Relaxed structures: Zr2VPdN

In Zr2VPdN, one N atom in 6 was replaced by C or S. All runs used one cell of 30 atoms, in which the atoms and the lattice relaxed.

Zr2VPdN (P4/mmm), relaxed in r2SCAN (doubtful: the cells may be in different spin or electronic states, so their differences needn't come from the stated change):
{"group": "P4/mmm", "cell": {"a": 4.508, "c": 3.819}, "sites": [["N", "1b", 0, 0, 0.5], ["Pd", "1c", 0.5, 0.5, 0], ["V", "1a", 0, 0, 0], ["Zr", "2e", 0, 0.5, 0.5]]}

Zr2VPdN (P4/mmm), relaxed in PBEsol:
{"group": "P4/mmm", "cell": {"a": 4.459, "c": 3.809}, "sites": [["N", "1b", 0, 0, 0.5], ["Pd", "1c", 0.5, 0.5, 0], ["V", "1a", 0, 0, 0], ["Zr", "2e", 0, 0.5, 0.5]]}

Zr2VPdN (P4/mmm), relaxed in r2SCAN+D3(BJ)-ATM (doubtful: the cells may be in different spin or electronic states, so their differences needn't come from the stated change):
{"group": "P4/mmm", "cell": {"a": 4.496, "c": 3.811}, "sites": [["N", "1b", 0, 0, 0.5], ["Pd", "1c", 0.5, 0.5, 0], ["V", "1a", 0, 0, 0], ["Zr", "2e", 0, 0.5, 0.5]]}

Zr2VPdN (P4/mmm), relaxed in HSE06 (doubtful: the cells may be in different spin or electronic states, so their differences needn't come from the stated change):
{"group": "P4/mmm", "cell": {"a": 4.521, "c": 3.77}, "sites": [["N", "1b", 0, 0, 0.5], ["Pd", "1c", 0.5, 0.5, 0], ["V", "1a", 0, 0, 0], ["Zr", "2e", 0, 0.5, 0.5]]}

Zr2VPdN (P4/mmm), relaxed in HISS (doubtful: the cells may be in different spin or electronic states, so their differences needn't come from the stated change):
{"group": "P4/mmm", "cell": {"a": 4.532, "c": 3.762}, "sites": [["N", "1b", 0, 0, 0.5], ["Pd", "1c", 0.5, 0.5, 0], ["V", "1a", 0, 0, 0], ["Zr", "2e", 0, 0.5, 0.5]]}

C substituting for N in Zr2VPdN (P4/mmm), 1 in 6, spin-polarized, relaxed in r2SCAN (doubtful: the cells may be in different spin or electronic states, so their differences needn't come from the stated change):
{"group": "I4/mmm", "cell": {"a": 6.357, "c": 23.396}, "sites": [["C", "2a", 0, 0, 0], ["N", "2b", 0, 0, 0.5], ["N", "4e", 0, 0, 0.1672], ["N", "4e", 0, 0, 0.3336], ["Pd", "4d", 0, 0.5, 0.25], ["Pd", "8g", 0, 0.5, 0.0844], ["V", "4e", 0, 0, 0.0837], ["V", "4e", 0, 0, 0.2504], ["V", "4e", 0, 0, 0.4167], ["Zr", "8h", 0.2498, 0.2498, 0.5], ["Zr", "16m", 0.2499, 0.2499, 0.1668]]}

C substituting for N in Zr2VPdN (P4/mmm), 1 in 6, spin-polarized, relaxed in PBEsol (doubtful):
{"group": "I4/mmm", "cell": {"a": 6.303, "c": 23.107}, "sites": [["C", "2a", 0, 0, 0], ["N", "2b", 0, 0, 0.5], ["N", "4e", 0, 0, 0.1674], ["N", "4e", 0, 0, 0.3336], ["Pd", "4d", 0, 0.5, 0.25], ["Pd", "8g", 0, 0.5, 0.0843], ["V", "4e", 0, 0, 0.084], ["V", "4e", 0, 0, 0.2505], ["V", "4e", 0, 0, 0.4165], ["Zr", "8h", 0.2497, 0.2497, 0.5], ["Zr", "16m", 0.25, 0.25, 0.3332]]}

C substituting for N in Zr2VPdN (P4/mmm), 1 in 6, spin-polarized, relaxed in r2SCAN+D3(BJ)-ATM (doubtful: the cells may be in different spin or electronic states, so their differences needn't come from the stated change):
{"group": "I4/mmm", "cell": {"a": 6.339, "c": 23.336}, "sites": [["C", "2a", 0, 0, 0], ["N", "2b", 0, 0, 0.5], ["N", "4e", 0, 0, 0.1672], ["N", "4e", 0, 0, 0.3336], ["Pd", "4d", 0, 0.5, 0.25], ["Pd", "8g", 0, 0.5, 0.0844], ["V", "4e", 0, 0, 0.0837], ["V", "4e", 0, 0, 0.2504], ["V", "4e", 0, 0, 0.4167], ["Zr", "8h", 0.2498, 0.2498, 0.5], ["Zr", "16m", 0.2499, 0.2499, 0.1668]]}

C substituting for N in Zr2VPdN (P4/mmm), 1 in 6, spin-polarized, relaxed in HSE06 (doubtful: the cells may be in different spin or electronic states, so their differences needn't come from the stated change):
{"group": "I4/mmm", "cell": {"a": 6.333, "c": 23.396}, "sites": [["C", "2a", 0, 0, 0], ["N", "2b", 0, 0, 0.5], ["N", "4e", 0, 0, 0.1666], ["N", "4e", 0, 0, 0.334], ["Pd", "4d", 0, 0.5, 0.25], ["Pd", "8g", 0, 0.5, 0.0854], ["V", "4e", 0, 0, 0.0833], ["V", "4e", 0, 0, 0.2503], ["V", "4e", 0, 0, 0.417], ["Zr", "8h", 0.2499, 0.2499, 0.5], ["Zr", "16m", 0.2499, 0.2499, 0.1668]]}

C substituting for N in Zr2VPdN (P4/mmm), 1 in 6, spin-polarized, relaxed in HISS (doubtful):
{"group": "I4/mmm", "cell": {"a": 6.303, "c": 24.003}, "sites": [["C", "2a", 0, 0, 0], ["N", "2b", 0, 0, 0.5], ["N", "4e", 0, 0, 0.1629], ["N", "4e", 0, 0, 0.3313], ["Pd", "4d", 0, 0.5, 0.25], ["Pd", "8g", 0, 0.5, 0.0864], ["V", "4e", 0, 0, 0.0814], ["V", "4e", 0, 0, 0.2476], ["V", "4e", 0, 0, 0.4156], ["Zr", "8h", 0.2467, 0.2467, 0.5], ["Zr", "16m", 0.2484, 0.2484, 0.333]]}
